Relaxed structures: HfZr2TiO8

Hydrostatic pressure was applied to HfZr2TiO8. The atoms and the lattice relaxed at each pressure.

HfZr2TiO8 (Cm), at 4 GPa, relaxed in PBE (VASP):
{"group": "Cm", "cell": {"a": 11.079, "b": 3.957, "c": 7.886, "beta": 110.85}, "sites": [["Hf", "2a", 0.2578, 0.5, 0.6301], ["O", "2a", 0.0325, 0.5, 0.0175], ["O", "2a", 0.0532, 0.5, 0.5259], ["O", "2a", 0.1875, 0, 0.0953], ["O", "2a", 0.2115, 0, 0.6039], ["O", "2a", 0.2995, 0.5, 0.3971], ["O", "2a", 0.3008, 0.5, 0.9026], ["O", "2a", 0.4557, 0.5, 0.2198], ["O", "2a", 0.4605, 0.5, 0.7373], ["Ti", "2a", 0.4957, 0.5, 0.0019], ["Zr", "2a", 0.0043, 0, 0.4995], ["Zr", "2a", 0.2409, 0.5, 0.1192]]}

HfZr2TiO8 (Cm), at 8 GPa, relaxed in PBE (VASP):
{"group": "Cm", "cell": {"a": 10.961, "b": 3.939, "c": 7.854, "beta": 111.04}, "sites": [["Hf", "2a", 0.2418, 0, 0.3699], ["O", "2a", 0.0377, 0, 0.2616], ["O", "2a", 0.0435, 0, 0.7797], ["O", "2a", 0.2003, 0, 0.098], ["O", "2a", 0.2017, 0, 0.6035], ["O", "2a", 0.2872, 0.5, 0.3965], ["O", "2a", 0.3116, 0.5, 0.9038], ["O", "2a", 0.4477, 0, 0.4738], ["O", "2a", 0.4693, 0, 0.9832], ["Ti", "2a", 0.0044, 0, 0.9983], ["Zr", "2a", 0.2592, 0, 0.881], ["Zr", "2a", 0.4956, 0.5, 0.5006]]}

HfZr2TiO8 (Cm), at 12 GPa, relaxed in PBE (VASP):
{"group": "Cm", "cell": {"a": 10.842, "b": 3.924, "c": 7.827, "beta": 111.26}, "sites": [["Hf", "2a", 0.2415, 0, 0.3699], ["O", "2a", 0.0357, 0, 0.2605], ["O", "2a", 0.0426, 0, 0.779], ["O", "2a", 0.2015, 0, 0.0988], ["O", "2a", 0.2029, 0, 0.6043], ["O", "2a", 0.2857, 0.5, 0.3974], ["O", "2a", 0.3107, 0.5, 0.9028], ["O", "2a", 0.4487, 0, 0.473], ["O", "2a", 0.4713, 0, 0.984], ["Ti", "2a", 0.0045, 0, 0.9983], ["Zr", "2a", 0.2594, 0, 0.8813], ["Zr", "2a", 0.4955, 0.5, 0.5007]]}
